Relaxed structures: Cu2Sc2STe3

Biaxial strain was applied to Cu2Sc2STe3 in the (100) plane. Positive strain is tensile. Indices refer to the conventional cell of the ordered crystal (C2). The atoms and the rest of the lattice relaxed, so that the only stress is the imposed one.

Cu2Sc2STe3 (C2), relaxed in LDA (VASP):
{"group": "C2", "cell": {"a": 13.404, "b": 4.378, "c": 6.176, "beta": 107.29}, "sites": [["Cu", "4c", 0.103, 0.9328, 0.3591], ["S", "2b", 0, 0.6449, 0.5], ["Sc", "4c", 0.1216, 0.7381, 0.8669], ["Te", "2a", 0, 0.2283, 0], ["Te", "4c", 0.2238, 0.2315, 0.7072]]}

Cu2Sc2STe3 (C2), relaxed in optPBE-vdW (VASP):
{"group": "C2", "cell": {"a": 13.94, "b": 4.432, "c": 6.499, "beta": 107.51}, "sites": [["Cu", "4c", 0.1031, 0.9394, 0.3629], ["S", "2b", 0, 0.6505, 0.5], ["Sc", "4c", 0.1214, 0.7351, 0.8582], ["Te", "2a", 0, 0.2224, 0], ["Te", "4c", 0.2271, 0.2281, 0.7188]]}

Cu2Sc2STe3 (C2), relaxed in r2SCAN+D3(BJ) (our DFT code):
{"group": "C2", "cell": {"a": 13.68, "b": 4.382, "c": 6.382, "beta": 107.43}, "sites": [["Cu", "4c", 0.1036, 0.9403, 0.3625], ["S", "2b", 0, 0.6555, 0.5], ["Sc", "4c", 0.122, 0.733, 0.8608], ["Te", "2a", 0, 0.2211, 0], ["Te", "4c", 0.2269, 0.2274, 0.7149]]}

Cu2Sc2STe3 (C2), relaxed in r2SCANh+SOC (our DFT code):
{"group": "C2", "cell": {"a": 13.829, "b": 4.39, "c": 6.48, "beta": 107.63}, "sites": [["Cu", "4c", 0.1041, 0.9434, 0.3651], ["S", "2b", 0, 0.6604, 0.5], ["Sc", "4c", 0.1219, 0.7316, 0.8569], ["Te", "2a", 0, 0.2154, 0], ["Te", "4c", 0.2279, 0.2261, 0.7198]]}

Cu2Sc2STe3 (C2), +0.5% biaxial strain in the (100) plane, relaxed in r2SCAN (our DFT code):
{"group": "C2", "cell": {"a": 13.724, "b": 4.449, "c": 6.467, "beta": 107.58}, "sites": [["Cu", "4c", 0.1039, 0.9408, 0.3629], ["S", "2b", 0, 0.6627, 0.5], ["Sc", "4c", 0.1221, 0.7322, 0.8587], ["Te", "2a", 0, 0.2162, 0], ["Te", "4c", 0.2271, 0.2265, 0.717]]}

Cu2Sc2STe3 (C2), +0.5% biaxial strain in the (100) plane, relaxed in PBEsol (our DFT code):
{"group": "C2", "cell": {"a": 13.5, "b": 4.427, "c": 6.279, "beta": 107.51}, "sites": [["Cu", "4c", 0.1026, 0.9335, 0.3594], ["S", "2b", 0, 0.6472, 0.5], ["Sc", "4c", 0.1221, 0.7379, 0.8646], ["Te", "2a", 0, 0.226, 0], ["Te", "4c", 0.2245, 0.231, 0.7085]]}

Cu2Sc2STe3 (C2), +0.5% biaxial strain in the (100) plane, relaxed in optPBE-vdW (VASP):
{"group": "C2", "cell": {"a": 13.891, "b": 4.454, "c": 6.533, "beta": 107.61}, "sites": [["Cu", "4c", 0.103, 0.9399, 0.3627], ["S", "2b", 0, 0.6521, 0.5], ["Sc", "4c", 0.1216, 0.7348, 0.8577], ["Te", "2a", 0, 0.2215, 0], ["Te", "4c", 0.2273, 0.2275, 0.7193]]}

Cu2Sc2STe3 (C2), +0.5% biaxial strain in the (100) plane, relaxed in r2SCAN+D3(BJ) (our DFT code):
{"group": "C2", "cell": {"a": 13.633, "b": 4.404, "c": 6.414, "beta": 107.53}, "sites": [["Cu", "4c", 0.1036, 0.9408, 0.3624], ["S", "2b", 0, 0.6571, 0.5], ["Sc", "4c", 0.1221, 0.7326, 0.8604], ["Te", "2a", 0, 0.2202, 0], ["Te", "4c", 0.227, 0.2268, 0.7154]]}

Cu2Sc2STe3 (C2), +0.5% biaxial strain in the (100) plane, relaxed in HSE06 (our DFT code):
{"group": "C2", "cell": {"a": 13.842, "b": 4.395, "c": 6.533, "beta": 107.8}, "sites": [["Cu", "4c", 0.1048, 0.9439, 0.365], ["S", "2b", 0, 0.6587, 0.5], ["Sc", "4c", 0.1214, 0.7306, 0.8557], ["Te", "2a", 0, 0.2167, 0], ["Te", "4c", 0.2279, 0.2268, 0.7224]]}

Cu2Sc2STe3 (C2), +0.5% biaxial strain in the (100) plane, relaxed in r2SCANh+SOC (our DFT code):
{"group": "C2", "cell": {"a": 13.783, "b": 4.411, "c": 6.515, "beta": 107.73}, "sites": [["Cu", "4c", 0.1041, 0.9437, 0.3649], ["S", "2b", 0, 0.6622, 0.5], ["Sc", "4c", 0.1219, 0.7313, 0.8565], ["Te", "2a", 0, 0.2144, 0], ["Te", "4c", 0.2281, 0.2257, 0.7203]]}

Cu2Sc2STe3 (C2), +0.5% biaxial strain in the (100) plane, relaxed in LDA (CP2K):
{"group": "C2", "cell": {"a": 13.405, "b": 4.394, "c": 6.246, "beta": 107.46}, "sites": [["Cu", "4c", 0.1027, 0.9341, 0.3609], ["S", "2b", 0, 0.6467, 0.5], ["Sc", "4c", 0.1214, 0.7371, 0.8642], ["Te", "2a", 0, 0.2277, 0], ["Te", "4c", 0.2245, 0.2306, 0.711]]}

Cu2Sc2STe3 (C2), +1% biaxial strain in the (100) plane, relaxed in r2SCAN (our DFT code):
{"group": "C2", "cell": {"a": 13.68, "b": 4.471, "c": 6.499, "beta": 107.69}, "sites": [["Cu", "4c", 0.1039, 0.9412, 0.3628], ["S", "2b", 0, 0.6643, 0.5], ["Sc", "4c", 0.1223, 0.732, 0.8583], ["Te", "2a", 0, 0.215, 0], ["Te", "4c", 0.2272, 0.2261, 0.7174]]}

Cu2Sc2STe3 (C2), +1% biaxial strain in the (100) plane, relaxed in PBEsol (our DFT code):
{"group": "C2", "cell": {"a": 13.453, "b": 4.449, "c": 6.31, "beta": 107.63}, "sites": [["Cu", "4c", 0.1025, 0.9341, 0.3593], ["S", "2b", 0, 0.649, 0.5], ["Sc", "4c", 0.1223, 0.7376, 0.8642], ["Te", "2a", 0, 0.225, 0], ["Te", "4c", 0.2245, 0.2303, 0.7088]]}

Cu2Sc2STe3 (C2), +1% biaxial strain in the (100) plane, relaxed in optPBE-vdW (VASP):
{"group": "C2", "cell": {"a": 13.844, "b": 4.477, "c": 6.565, "beta": 107.71}, "sites": [["Cu", "4c", 0.1029, 0.9403, 0.3625], ["S", "2b", 0, 0.6538, 0.5], ["Sc", "4c", 0.1217, 0.7346, 0.8573], ["Te", "2a", 0, 0.2204, 0], ["Te", "4c", 0.2274, 0.227, 0.7199]]}

Cu2Sc2STe3 (C2), +1% biaxial strain in the (100) plane, relaxed in r2SCAN+D3(BJ) (our DFT code):
{"group": "C2", "cell": {"a": 13.588, "b": 4.426, "c": 6.446, "beta": 107.63}, "sites": [["Cu", "4c", 0.1035, 0.9414, 0.3623], ["S", "2b", 0, 0.6588, 0.5], ["Sc", "4c", 0.1222, 0.7323, 0.86], ["Te", "2a", 0, 0.2192, 0], ["Te", "4c", 0.2271, 0.2263, 0.7158]]}

Cu2Sc2STe3 (C2), +1% biaxial strain in the (100) plane, relaxed in HSE06 (our DFT code):
{"group": "C2", "cell": {"a": 13.797, "b": 4.417, "c": 6.566, "beta": 107.89}, "sites": [["Cu", "4c", 0.1049, 0.9443, 0.3649], ["S", "2b", 0, 0.6606, 0.5], ["Sc", "4c", 0.1215, 0.7303, 0.8553], ["Te", "2a", 0, 0.2155, 0], ["Te", "4c", 0.2281, 0.2263, 0.7231]]}

Cu2Sc2STe3 (C2), +1% biaxial strain in the (100) plane, relaxed in r2SCANh+SOC (our DFT code):
{"group": "C2", "cell": {"a": 13.737, "b": 4.433, "c": 6.547, "beta": 107.82}, "sites": [["Cu", "4c", 0.1041, 0.9439, 0.3647], ["S", "2b", 0, 0.6639, 0.5], ["Sc", "4c", 0.122, 0.7311, 0.8561], ["Te", "2a", 0, 0.2134, 0], ["Te", "4c", 0.2282, 0.2253, 0.7208]]}

Cu2Sc2STe3 (C2), +1% biaxial strain in the (100) plane, relaxed in LDA (CP2K):
{"group": "C2", "cell": {"a": 13.358, "b": 4.416, "c": 6.277, "beta": 107.58}, "sites": [["Cu", "4c", 0.1027, 0.9348, 0.3609], ["S", "2b", 0, 0.6483, 0.5], ["Sc", "4c", 0.1216, 0.7367, 0.8639], ["Te", "2a", 0, 0.2268, 0], ["Te", "4c", 0.2246, 0.2299, 0.7113]]}

Cu2Sc2STe3 (C2), +1.5% biaxial strain in the (100) plane, relaxed in r2SCAN (our DFT code):
{"group": "C2", "cell": {"a": 13.637, "b": 4.493, "c": 6.531, "beta": 107.8}, "sites": [["Cu", "4c", 0.1038, 0.9415, 0.3627], ["S", "2b", 0, 0.6659, 0.5], ["Sc", "4c", 0.1224, 0.732, 0.8578], ["Te", "2a", 0, 0.2138, 0], ["Te", "4c", 0.2274, 0.2257, 0.7179]]}

Cu2Sc2STe3 (C2), +1.5% biaxial strain in the (100) plane, relaxed in PBEsol (our DFT code):
{"group": "C2", "cell": {"a": 13.407, "b": 4.471, "c": 6.342, "beta": 107.75}, "sites": [["Cu", "4c", 0.1025, 0.9348, 0.3592], ["S", "2b", 0, 0.6507, 0.5], ["Sc", "4c", 0.1224, 0.7373, 0.8638], ["Te", "2a", 0, 0.2239, 0], ["Te", "4c", 0.2246, 0.2296, 0.7092]]}

Cu2Sc2STe3 (C2), +1.5% biaxial strain in the (100) plane, relaxed in LDA (VASP):
{"group": "C2", "cell": {"a": 13.263, "b": 4.443, "c": 6.269, "beta": 107.66}, "sites": [["Cu", "4c", 0.1028, 0.9349, 0.3588], ["S", "2b", 0, 0.6501, 0.5], ["Sc", "4c", 0.122, 0.737, 0.8659], ["Te", "2a", 0, 0.2256, 0], ["Te", "4c", 0.2239, 0.2292, 0.7079]]}

Cu2Sc2STe3 (C2), +1.5% biaxial strain in the (100) plane, relaxed in optPBE-vdW (VASP):
{"group": "C2", "cell": {"a": 13.797, "b": 4.499, "c": 6.598, "beta": 107.81}, "sites": [["Cu", "4c", 0.1029, 0.9406, 0.3623], ["S", "2b", 0, 0.6554, 0.5], ["Sc", "4c", 0.1218, 0.7344, 0.8568], ["Te", "2a", 0, 0.2194, 0], ["Te", "4c", 0.2275, 0.2265, 0.7204]]}

Cu2Sc2STe3 (C2), +1.5% biaxial strain in the (100) plane, relaxed in r2SCAN+D3(BJ) (our DFT code):
{"group": "C2", "cell": {"a": 13.543, "b": 4.448, "c": 6.477, "beta": 107.74}, "sites": [["Cu", "4c", 0.1035, 0.9418, 0.3622], ["S", "2b", 0, 0.6605, 0.5], ["Sc", "4c", 0.1223, 0.732, 0.8595], ["Te", "2a", 0, 0.2182, 0], ["Te", "4c", 0.2272, 0.2258, 0.7163]]}

Cu2Sc2STe3 (C2), +1.5% biaxial strain in the (100) plane, relaxed in HSE06 (our DFT code):
{"group": "C2", "cell": {"a": 13.754, "b": 4.439, "c": 6.598, "beta": 107.98}, "sites": [["Cu", "4c", 0.1049, 0.9446, 0.3649], ["S", "2b", 0, 0.6624, 0.5], ["Sc", "4c", 0.1216, 0.7301, 0.8548], ["Te", "2a", 0, 0.2142, 0], ["Te", "4c", 0.2282, 0.226, 0.7239]]}

Cu2Sc2STe3 (C2), +1.5% biaxial strain in the (100) plane, relaxed in r2SCANh+SOC (our DFT code):
{"group": "C2", "cell": {"a": 13.692, "b": 4.455, "c": 6.58, "beta": 107.91}, "sites": [["Cu", "4c", 0.1041, 0.9441, 0.3645], ["S", "2b", 0, 0.6657, 0.5], ["Sc", "4c", 0.1221, 0.7309, 0.8557], ["Te", "2a", 0, 0.2122, 0], ["Te", "4c", 0.2283, 0.225, 0.7214]]}

Cu2Sc2STe3 (C2), +1.5% biaxial strain in the (100) plane, other dimensions held, relaxed in r2SCAN (our DFT code):
{"group": "C2", "cell": {"a": 13.792, "b": 4.493, "c": 6.531, "beta": 107.73}, "sites": [["Cu", "4c", 0.104, 0.9406, 0.3636], ["S", "2b", 0, 0.6674, 0.5], ["Sc", "4c", 0.1224, 0.733, 0.8568], ["Te", "2a", 0, 0.2108, 0], ["Te", "4c", 0.2274, 0.2262, 0.7186]]}

Cu2Sc2STe3 (C2), +1.5% biaxial strain in the (100) plane, other dimensions held, relaxed in PBEsol (our DFT code):
{"group": "C2", "cell": {"a": 13.565, "b": 4.471, "c": 6.342, "beta": 107.65}, "sites": [["Cu", "4c", 0.1029, 0.9337, 0.3598], ["S", "2b", 0, 0.6531, 0.5], ["Sc", "4c", 0.1222, 0.7375, 0.863], ["Te", "2a", 0, 0.2218, 0], ["Te", "4c", 0.2247, 0.2303, 0.71]]}

Cu2Sc2STe3 (C2), +1.5% biaxial strain in the (100) plane, other dimensions held, relaxed in optPBE-vdW (VASP):
{"group": "C2", "cell": {"a": 13.96, "b": 4.499, "c": 6.598, "beta": 107.76}, "sites": [["Cu", "4c", 0.1032, 0.9396, 0.363], ["S", "2b", 0, 0.6575, 0.5], ["Sc", "4c", 0.1217, 0.735, 0.856], ["Te", "2a", 0, 0.2168, 0], ["Te", "4c", 0.2274, 0.2271, 0.721]]}

Cu2Sc2STe3 (C2), +1.5% biaxial strain in the (100) plane, other dimensions held, relaxed in r2SCAN+D3(BJ) (our DFT code):
{"group": "C2", "cell": {"a": 13.698, "b": 4.448, "c": 6.477, "beta": 107.68}, "sites": [["Cu", "4c", 0.1038, 0.9408, 0.3628], ["S", "2b", 0, 0.6625, 0.5], ["Sc", "4c", 0.1222, 0.7324, 0.8588], ["Te", "2a", 0, 0.216, 0], ["Te", "4c", 0.2272, 0.2264, 0.7169]]}

Cu2Sc2STe3 (C2), +1.5% biaxial strain in the (100) plane, other dimensions held, relaxed in HSE06 (our DFT code):
{"group": "C2", "cell": {"a": 13.907, "b": 4.439, "c": 6.598, "beta": 107.97}, "sites": [["Cu", "4c", 0.1052, 0.9435, 0.3654], ["S", "2b", 0, 0.6643, 0.5], ["Sc", "4c", 0.1215, 0.7308, 0.8542], ["Te", "2a", 0, 0.2117, 0], ["Te", "4c", 0.228, 0.2266, 0.7244]]}

Cu2Sc2STe3 (C2), +1.5% biaxial strain in the (100) plane, other dimensions held, relaxed in r2SCANh+SOC (our DFT code):
{"group": "C2", "cell": {"a": 13.85, "b": 4.455, "c": 6.58, "beta": 107.89}, "sites": [["Cu", "4c", 0.1043, 0.9431, 0.3651], ["S", "2b", 0, 0.6675, 0.5], ["Sc", "4c", 0.1221, 0.7317, 0.8549], ["Te", "2a", 0, 0.2097, 0], ["Te", "4c", 0.2282, 0.2256, 0.7219]]}

Cu2Sc2STe3 (C2), +1.5% biaxial strain in the (100) plane, other dimensions held, relaxed in LDA (CP2K):
{"group": "C2", "cell": {"a": 13.472, "b": 4.438, "c": 6.309, "beta": 107.58}, "sites": [["Cu", "4c", 0.103, 0.9345, 0.3616], ["S", "2b", 0, 0.6522, 0.5], ["Sc", "4c", 0.1216, 0.7367, 0.8625], ["Te", "2a", 0, 0.2235, 0], ["Te", "4c", 0.2248, 0.2299, 0.7125]]}
